Relaxed structures: BaSrCo4P8

Biaxial strain was applied to BaSrCo4P8 in the (001) plane. Positive strain is tensile. The atoms and the rest of the lattice relaxed, so that the only stress is the imposed one.

BaSrCo4P8 (P4/mmm), relaxed in PBEsol (GPAW):
{"group": "P4/mmm", "cell": {"a": 6.57, "c": 5.397}, "sites": [["Ba", "1d", 0.5, 0.5, 0.5], ["Co", "4i", 0, 0.5, 0.2497], ["P", "4m", 0, 0.2431, 0.5], ["P", "4n", 0.2562, 0.5, 0], ["Sr", "1a", 0, 0, 0]]}

BaSrCo4P8 (P4/mmm), relaxed in optB86b-vdW (VASP):
{"group": "P4/mmm", "cell": {"a": 6.6, "c": 5.431}, "sites": [["Ba", "1d", 0.5, 0.5, 0.5], ["Co", "4i", 0, 0.5, 0.2495], ["P", "4m", 0, 0.2434, 0.5], ["P", "4n", 0.2559, 0.5, 0], ["Sr", "1a", 0, 0, 0]]}

BaSrCo4P8 (P4/mmm), relaxed in LDA (SIESTA):
{"group": "P4/mmm", "cell": {"a": 6.521, "c": 5.346}, "sites": [["Ba", "1d", 0.5, 0.5, 0.5], ["Co", "4i", 0, 0.5, 0.2496], ["P", "4m", 0, 0.2436, 0.5], ["P", "4n", 0.2557, 0.5, 0], ["Sr", "1a", 0, 0, 0]]}

BaSrCo4P8 (P4/mmm), +1% biaxial strain in the (001) plane, relaxed in r2SCAN (VASP):
{"group": "P4/mmm", "cell": {"a": 6.644, "c": 5.386}, "sites": [["Ba", "1d", 0.5, 0.5, 0.5], ["Co", "4i", 0, 0.5, 0.2494], ["P", "4m", 0, 0.243, 0.5], ["P", "4n", 0.2557, 0.5, 0], ["Sr", "1a", 0, 0, 0]]}

BaSrCo4P8 (P4/mmm), +1% biaxial strain in the (001) plane, relaxed in PBEsol (GPAW):
{"group": "P4/mmm", "cell": {"a": 6.635, "c": 5.359}, "sites": [["Ba", "1d", 0.5, 0.5, 0.5], ["Co", "4i", 0, 0.5, 0.2497], ["P", "4m", 0, 0.2427, 0.5], ["P", "4n", 0.2562, 0.5, 0], ["Sr", "1a", 0, 0, 0]]}

BaSrCo4P8 (P4/mmm), +1% biaxial strain in the (001) plane, relaxed in optB86b-vdW (VASP):
{"group": "P4/mmm", "cell": {"a": 6.666, "c": 5.392}, "sites": [["Ba", "1d", 0.5, 0.5, 0.5], ["Co", "4i", 0, 0.5, 0.2495], ["P", "4m", 0, 0.2431, 0.5], ["P", "4n", 0.2559, 0.5, 0], ["Sr", "1a", 0, 0, 0]]}

BaSrCo4P8 (P4/mmm), +1% biaxial strain in the (001) plane, relaxed in LDA (SIESTA):
{"group": "P4/mmm", "cell": {"a": 6.586, "c": 5.311}, "sites": [["Ba", "1d", 0.5, 0.5, 0.5], ["Co", "4i", 0, 0.5, 0.2497], ["P", "4m", 0, 0.2432, 0.5], ["P", "4n", 0.2557, 0.5, 0], ["Sr", "1a", 0, 0, 0]]}

BaSrCo4P8 (P4/mmm), +2% biaxial strain in the (001) plane, relaxed in r2SCAN (VASP):
{"group": "P4/mmm", "cell": {"a": 6.71, "c": 5.353}, "sites": [["Ba", "1d", 0.5, 0.5, 0.5], ["Co", "4i", 0, 0.5, 0.2494], ["P", "4m", 0, 0.2428, 0.5], ["P", "4n", 0.2553, 0.5, 0], ["Sr", "1a", 0, 0, 0]]}

BaSrCo4P8 (P4/mmm), +2% biaxial strain in the (001) plane, relaxed in PBEsol (GPAW):
{"group": "P4/mmm", "cell": {"a": 6.701, "c": 5.324}, "sites": [["Ba", "1d", 0.5, 0.5, 0.5], ["Co", "4i", 0, 0.5, 0.2498], ["P", "4m", 0, 0.2425, 0.5], ["P", "4n", 0.2559, 0.5, 0], ["Sr", "1a", 0, 0, 0]]}

BaSrCo4P8 (P4/mmm), +2% biaxial strain in the (001) plane, relaxed in optB86b-vdW (VASP):
{"group": "P4/mmm", "cell": {"a": 6.732, "c": 5.358}, "sites": [["Ba", "1d", 0.5, 0.5, 0.5], ["Co", "4i", 0, 0.5, 0.2496], ["P", "4m", 0, 0.2429, 0.5], ["P", "4n", 0.2556, 0.5, 0], ["Sr", "1a", 0, 0, 0]]}

BaSrCo4P8 (P4/mmm), +2% biaxial strain in the (001) plane, relaxed in LDA (SIESTA):
{"group": "P4/mmm", "cell": {"a": 6.651, "c": 5.28}, "sites": [["Ba", "1d", 0.5, 0.5, 0.5], ["Co", "4i", 0, 0.5, 0.2498], ["P", "4m", 0, 0.243, 0.5], ["P", "4n", 0.2554, 0.5, 0], ["Sr", "1a", 0, 0, 0]]}

BaSrCo4P8 (P4/mmm), +3% biaxial strain in the (001) plane, relaxed in r2SCAN (VASP):
{"group": "P4/mmm", "cell": {"a": 6.775, "c": 5.322}, "sites": [["Ba", "1d", 0.5, 0.5, 0.5], ["Co", "4i", 0, 0.5, 0.2495], ["P", "4m", 0, 0.2427, 0.5], ["P", "4n", 0.2547, 0.5, 0], ["Sr", "1a", 0, 0, 0]]}

BaSrCo4P8 (P4/mmm), +3% biaxial strain in the (001) plane, relaxed in PBEsol (GPAW):
{"group": "P4/mmm", "cell": {"a": 6.767, "c": 5.292}, "sites": [["Ba", "1d", 0.5, 0.5, 0.5], ["Co", "4i", 0, 0.5, 0.2499], ["P", "4m", 0, 0.2424, 0.5], ["P", "4n", 0.2554, 0.5, 0], ["Sr", "1a", 0, 0, 0]]}

BaSrCo4P8 (P4/mmm), +3% biaxial strain in the (001) plane, relaxed in optB86b-vdW (VASP):
{"group": "P4/mmm", "cell": {"a": 6.798, "c": 5.326}, "sites": [["Ba", "1d", 0.5, 0.5, 0.5], ["Co", "4i", 0, 0.5, 0.2497], ["P", "4m", 0, 0.2428, 0.5], ["P", "4n", 0.255, 0.5, 0], ["Sr", "1a", 0, 0, 0]]}

BaSrCo4P8 (P4/mmm), +3% biaxial strain in the (001) plane, relaxed in LDA (SIESTA):
{"group": "P4/mmm", "cell": {"a": 6.716, "c": 5.249}, "sites": [["Ba", "1d", 0.5, 0.5, 0.5], ["Co", "4i", 0, 0.5, 0.2498], ["P", "4m", 0, 0.243, 0.5], ["P", "4n", 0.255, 0.5, 0], ["Sr", "1a", 0, 0, 0]]}

BaSrCo4P8 (P4/mmm), +3% biaxial strain in the (001) plane, other dimensions held, relaxed in r2SCAN (VASP):
{"group": "P4/mmm", "cell": {"a": 6.775, "c": 5.423}, "sites": [["Ba", "1d", 0.5, 0.5, 0.5], ["Co", "4i", 0, 0.5, 0.2494], ["P", "4m", 0, 0.2437, 0.5], ["P", "4n", 0.2544, 0.5, 0], ["Sr", "1a", 0, 0, 0]]}

BaSrCo4P8 (P4/mmm), +3% biaxial strain in the (001) plane, other dimensions held, relaxed in PBEsol (GPAW):
{"group": "P4/mmm", "cell": {"a": 6.767, "c": 5.397}, "sites": [["Ba", "1d", 0.5, 0.5, 0.5], ["Co", "4i", 0, 0.5, 0.2498], ["P", "4m", 0, 0.2434, 0.5], ["P", "4n", 0.2551, 0.5, 0], ["Sr", "1a", 0, 0, 0]]}

BaSrCo4P8 (P4/mmm), +3% biaxial strain in the (001) plane, other dimensions held, relaxed in optB86b-vdW (VASP):
{"group": "P4/mmm", "cell": {"a": 6.798, "c": 5.431}, "sites": [["Ba", "1d", 0.5, 0.5, 0.5], ["Co", "4i", 0, 0.5, 0.2496], ["P", "4m", 0, 0.2438, 0.5], ["P", "4n", 0.2546, 0.5, 0], ["Sr", "1a", 0, 0, 0]]}

BaSrCo4P8 (P4/mmm), +3% biaxial strain in the (001) plane, other dimensions held, relaxed in LDA (SIESTA):
{"group": "P4/mmm", "cell": {"a": 6.716, "c": 5.346}, "sites": [["Ba", "1d", 0.5, 0.5, 0.5], ["Co", "4i", 0, 0.5, 0.2497], ["P", "4m", 0, 0.2439, 0.5], ["P", "4n", 0.2546, 0.5, 0], ["Sr", "1a", 0, 0, 0]]}
